Relaxed structures: InCrBr3

Biaxial strain was applied to InCrBr3 in the (001) plane. Positive strain is tensile. Indices refer to the conventional cell of the ordered crystal (P21/c). The atoms and the rest of the lattice relaxed, so that the only stress is the imposed one.

InCrBr3 (P21/c), spin-polarized, relaxed in rev-vdW-DF2 (VASP):
{"group": "P2_1/c", "cell": {"a": 4.123, "b": 14.791, "c": 9.286, "beta": 94.28}, "sites": [["Br", "4e", 0.2073, 0.1022, 0.5315], ["Br", "4e", 0.2596, 0.7046, 0.2735], ["Br", "4e", 0.2933, 0.5063, 0.6726], ["Cr", "4e", 0.236, 0.5509, 0.1598], ["In", "4e", 0.2405, 0.17, 0.9519]]}

InCrBr3 (P21/c), -0.5% biaxial strain in the (001) plane, spin-polarized, relaxed in rev-vdW-DF2 (VASP):
{"group": "P2_1/c", "cell": {"a": 4.103, "b": 14.719, "c": 9.338, "beta": 94.2}, "sites": [["Br", "4e", 0.2083, 0.1025, 0.531], ["Br", "4e", 0.2592, 0.7054, 0.2727], ["Br", "4e", 0.2935, 0.5067, 0.6732], ["Cr", "4e", 0.2358, 0.5511, 0.1594], ["In", "4e", 0.2413, 0.1702, 0.9533]]}

InCrBr3 (P21/c), -1% biaxial strain in the (001) plane, spin-polarized, relaxed in rev-vdW-DF2 (VASP):
{"group": "P2_1/c", "cell": {"a": 4.083, "b": 14.645, "c": 9.393, "beta": 94.1}, "sites": [["Br", "4e", 0.2093, 0.1028, 0.5306], ["Br", "4e", 0.2589, 0.7063, 0.2717], ["Br", "4e", 0.2937, 0.507, 0.6738], ["Cr", "4e", 0.2357, 0.5513, 0.159], ["In", "4e", 0.2418, 0.1704, 0.955]]}

InCrBr3 (P21/c), -1.5% biaxial strain in the (001) plane, spin-polarized, relaxed in rev-vdW-DF2 (VASP):
{"group": "P2_1/c", "cell": {"a": 4.062, "b": 14.571, "c": 9.454, "beta": 94.01}, "sites": [["Br", "4e", 0.2104, 0.1031, 0.5301], ["Br", "4e", 0.2586, 0.7072, 0.2706], ["Br", "4e", 0.2941, 0.5075, 0.6745], ["Cr", "4e", 0.2355, 0.5515, 0.1586], ["In", "4e", 0.2417, 0.1705, 0.957]]}

InCrBr3 (P21/c), -1.5% biaxial strain in the (001) plane, other dimensions held, spin-polarized, relaxed in rev-vdW-DF2 (VASP):
{"group": "P2_1/c", "cell": {"a": 4.062, "b": 14.571, "c": 9.278, "beta": 94.24}, "sites": [["Br", "4e", 0.2112, 0.1035, 0.5317], ["Br", "4e", 0.2607, 0.7072, 0.2743], ["Br", "4e", 0.288, 0.5063, 0.672], ["Cr", "4e", 0.2381, 0.5519, 0.1595], ["In", "4e", 0.2418, 0.1709, 0.9491]]}
